Relaxed structures: Mn2SSe

In Mn2SSe, one Se atom in 7 was replaced by Sb or I. All runs used one cell of 28 atoms, in which the atoms and the lattice relaxed.

Mn2SSe (R-3m), spin-polarized, relaxed in PBEsol (GPAW):
{"group": "R-3m", "cell": {"a": 3.661, "c": 17.706}, "sites": [["Mn", "6c", 0, 0, 0.2581], ["S", "3a", 0, 0, 0], ["Se", "3b", 0, 0, 0.5]]}

Sb substituting for Se in Mn2SSe (R-3m), 1 in 7, spin-polarized, relaxed in PBEsol (GPAW):
{"group": "R3", "cell": {"a": 9.62, "c": 17.851}, "sites": [["Mn", "3a", 0, 0, 0.4554], ["Mn", "3a", 0, 0, 0.9743], ["Mn", "9b", 0.0523, 0.8193, 0.6311], ["Mn", "9b", 0.0562, 0.8203, 0.1104], ["Mn", "9b", 0.1527, 0.43, 0.9848], ["Mn", "9b", 0.1528, 0.4335, 0.4638], ["S", "3a", 0, 0, 0.7141], ["S", "9b", 0.0558, 0.8097, 0.384], ["S", "9b", 0.1431, 0.4201, 0.7114], ["Sb", "3a", 0, 0, 0.2142], ["Se", "9b", 0.0573, 0.8108, 0.8833], ["Se", "9b", 0.1436, 0.4194, 0.2119]]}
